Relaxed structures: Ga3AlAs4

A uniaxial stress strained Ga3AlAs4 along [0001]. Positive strain is tensile. The atoms and the rest of the lattice relaxed, so that the only stress is the imposed one.

Ga3AlAs4 (P3m1), relaxed in LDA (VASP):
{"group": "P3m1", "cell": {"a": 3.962, "c": 13.059}, "sites": [["Al", "1a", 0, 0, 0.7505], ["As", "1a", 0, 0, 0.0631], ["As", "1a", 0, 0, 0.5626], ["As", "1c", "2/3", "1/3", 0.3126], ["As", "1c", "2/3", "1/3", 0.8136], ["Ga", "1a", 0, 0, 0.2499], ["Ga", "1c", "2/3", "1/3", 0.0003], ["Ga", "1c", "2/3", "1/3", 0.4993]]}

Ga3AlAs4 (P3m1), relaxed in rev-vdW-DF2 (CP2K):
{"group": "P3m1", "cell": {"a": 4.054, "c": 13.354}, "sites": [["Al", "1a", 0, 0, 0.7505], ["As", "1a", 0, 0, 0.0626], ["As", "1a", 0, 0, 0.5638], ["As", "1c", "2/3", "1/3", 0.3129], ["As", "1c", "2/3", "1/3", 0.812], ["Ga", "1a", 0, 0, 0.2497], ["Ga", "1c", "2/3", "1/3", 0.5006], ["Ga", "1c", "2/3", "1/3", 0]]}

Ga3AlAs4 (P3m1), +1.2% uniaxial strain along [0001], relaxed in r2SCAN (VASP):
{"group": "P3m1", "cell": {"a": 3.99, "c": 13.332}, "sites": [["Al", "1a", 0, 0, 0.7502], ["As", "1a", 0, 0, 0.0634], ["As", "1a", 0, 0, 0.5637], ["As", "1c", "2/3", "1/3", 0.3132], ["As", "1c", "2/3", "1/3", 0.8133], ["Ga", "1a", 0, 0, 0.2495], ["Ga", "1c", "2/3", "1/3", 0.4992], ["Ga", "1c", "2/3", "1/3", 0.9995]]}

Ga3AlAs4 (P3m1), +1.2% uniaxial strain along [0001], relaxed in PBEsol (GPAW):
{"group": "P3m1", "cell": {"a": 4.002, "c": 13.365}, "sites": [["Al", "1a", 0, 0, 0.7502], ["As", "1a", 0, 0, 0.0633], ["As", "1a", 0, 0, 0.564], ["As", "1c", "2/3", "1/3", 0.3133], ["As", "1c", "2/3", "1/3", 0.8131], ["Ga", "1a", 0, 0, 0.2495], ["Ga", "1c", "2/3", "1/3", 0.4994], ["Ga", "1c", "2/3", "1/3", 0.9993]]}

Ga3AlAs4 (P3m1), +1.2% uniaxial strain along [0001], relaxed in LDA (VASP):
{"group": "P3m1", "cell": {"a": 3.954, "c": 13.217}, "sites": [["Al", "1a", 0, 0, 0.7501], ["As", "1a", 0, 0, 0.0636], ["As", "1a", 0, 0, 0.563], ["As", "1c", "2/3", "1/3", 0.313], ["As", "1c", "2/3", "1/3", 0.8142], ["Ga", "1a", 0, 0, 0.2495], ["Ga", "1c", "2/3", "1/3", 0.4988], ["Ga", "1c", "2/3", "1/3", 0.9999]]}

Ga3AlAs4 (P3m1), +2.4% uniaxial strain along [0001], relaxed in r2SCAN (VASP):
{"group": "P3m1", "cell": {"a": 3.983, "c": 13.49}, "sites": [["Al", "1a", 0, 0, 0.7498], ["As", "1a", 0, 0, 0.0637], ["As", "1a", 0, 0, 0.564], ["As", "1c", "2/3", "1/3", 0.3136], ["As", "1c", "2/3", "1/3", 0.8137], ["Ga", "1a", 0, 0, 0.2493], ["Ga", "1c", "2/3", "1/3", 0.4989], ["Ga", "1c", "2/3", "1/3", 0.9991]]}

Ga3AlAs4 (P3m1), +2.4% uniaxial strain along [0001], relaxed in PBEsol (GPAW):
{"group": "P3m1", "cell": {"a": 3.994, "c": 13.524}, "sites": [["Al", "1a", 0, 0, 0.7497], ["As", "1a", 0, 0, 0.0637], ["As", "1a", 0, 0, 0.5643], ["As", "1c", "2/3", "1/3", 0.3137], ["As", "1c", "2/3", "1/3", 0.8136], ["Ga", "1a", 0, 0, 0.2491], ["Ga", "1c", "2/3", "1/3", 0.499], ["Ga", "1c", "2/3", "1/3", 0.9989]]}

Ga3AlAs4 (P3m1), +2.4% uniaxial strain along [0001], relaxed in LDA (VASP):
{"group": "P3m1", "cell": {"a": 3.947, "c": 13.373}, "sites": [["Al", "1a", 0, 0, 0.7497], ["As", "1a", 0, 0, 0.064], ["As", "1a", 0, 0, 0.5633], ["As", "1c", "2/3", "1/3", 0.3134], ["As", "1c", "2/3", "1/3", 0.8147], ["Ga", "1a", 0, 0, 0.2491], ["Ga", "1c", "2/3", "1/3", 0.4983], ["Ga", "1c", "2/3", "1/3", 0.9996]]}

Ga3AlAs4 (P3m1), +3.6% uniaxial strain along [0001], relaxed in r2SCAN (VASP):
{"group": "P3m1", "cell": {"a": 3.977, "c": 13.648}, "sites": [["Al", "1a", 0, 0, 0.7495], ["As", "1a", 0, 0, 0.064], ["As", "1a", 0, 0, 0.5642], ["As", "1c", "2/3", "1/3", 0.3139], ["As", "1c", "2/3", "1/3", 0.814], ["Ga", "1a", 0, 0, 0.249], ["Ga", "1c", "2/3", "1/3", 0.4986], ["Ga", "1c", "2/3", "1/3", 0.9988]]}

Ga3AlAs4 (P3m1), +3.6% uniaxial strain along [0001], relaxed in PBEsol (GPAW):
{"group": "P3m1", "cell": {"a": 3.987, "c": 13.682}, "sites": [["Al", "1a", 0, 0, 0.7494], ["As", "1a", 0, 0, 0.064], ["As", "1a", 0, 0, 0.5646], ["As", "1c", "2/3", "1/3", 0.314], ["As", "1c", "2/3", "1/3", 0.814], ["Ga", "1a", 0, 0, 0.2487], ["Ga", "1c", "2/3", "1/3", 0.4986], ["Ga", "1c", "2/3", "1/3", 0.9986]]}

Ga3AlAs4 (P3m1), +3.6% uniaxial strain along [0001], relaxed in LDA (VASP):
{"group": "P3m1", "cell": {"a": 3.94, "c": 13.53}, "sites": [["Al", "1a", 0, 0, 0.7493], ["As", "1a", 0, 0, 0.0643], ["As", "1a", 0, 0, 0.5636], ["As", "1c", "2/3", "1/3", 0.3137], ["As", "1c", "2/3", "1/3", 0.8151], ["Ga", "1a", 0, 0, 0.2487], ["Ga", "1c", "2/3", "1/3", 0.498], ["Ga", "1c", "2/3", "1/3", 0.9993]]}

Ga3AlAs4 (P3m1), +3.6% uniaxial strain along [0001], relaxed in rev-vdW-DF2 (CP2K):
{"group": "P3m1", "cell": {"a": 4.033, "c": 13.834}, "sites": [["Al", "1a", 0, 0, 0.75], ["As", "1a", 0, 0, 0.0635], ["As", "1a", 0, 0, 0.5654], ["As", "1c", "2/3", "1/3", 0.3139], ["As", "1c", "2/3", "1/3", 0.8136], ["Ga", "1a", 0, 0, 0.2479], ["Ga", "1c", "2/3", "1/3", 0.4993], ["Ga", "1c", "2/3", "1/3", 0.9985]]}

Ga3AlAs4 (P3m1), +3.6% uniaxial strain along [0001], other dimensions held, relaxed in r2SCAN (VASP):
{"group": "P3m1", "cell": {"a": 3.997, "c": 13.648}, "sites": [["Al", "1a", 0, 0, 0.7496], ["As", "1a", 0, 0, 0.0638], ["As", "1a", 0, 0, 0.5641], ["As", "1c", "2/3", "1/3", 0.3137], ["As", "1c", "2/3", "1/3", 0.8137], ["Ga", "1a", 0, 0, 0.2492], ["Ga", "1c", "2/3", "1/3", 0.4988], ["Ga", "1c", "2/3", "1/3", 0.999]]}

Ga3AlAs4 (P3m1), +3.6% uniaxial strain along [0001], other dimensions held, relaxed in PBEsol (GPAW):
{"group": "P3m1", "cell": {"a": 4.011, "c": 13.682}, "sites": [["Al", "1a", 0, 0, 0.7496], ["As", "1a", 0, 0, 0.0638], ["As", "1a", 0, 0, 0.5644], ["As", "1c", "2/3", "1/3", 0.3138], ["As", "1c", "2/3", "1/3", 0.8137], ["Ga", "1a", 0, 0, 0.249], ["Ga", "1c", "2/3", "1/3", 0.4989], ["Ga", "1c", "2/3", "1/3", 0.9988]]}

Ga3AlAs4 (P3m1), +3.6% uniaxial strain along [0001], other dimensions held, relaxed in LDA (VASP):
{"group": "P3m1", "cell": {"a": 3.962, "c": 13.53}, "sites": [["Al", "1a", 0, 0, 0.7496], ["As", "1a", 0, 0, 0.0641], ["As", "1a", 0, 0, 0.5634], ["As", "1c", "2/3", "1/3", 0.3135], ["As", "1c", "2/3", "1/3", 0.8148], ["Ga", "1a", 0, 0, 0.249], ["Ga", "1c", "2/3", "1/3", 0.4982], ["Ga", "1c", "2/3", "1/3", 0.9994]]}
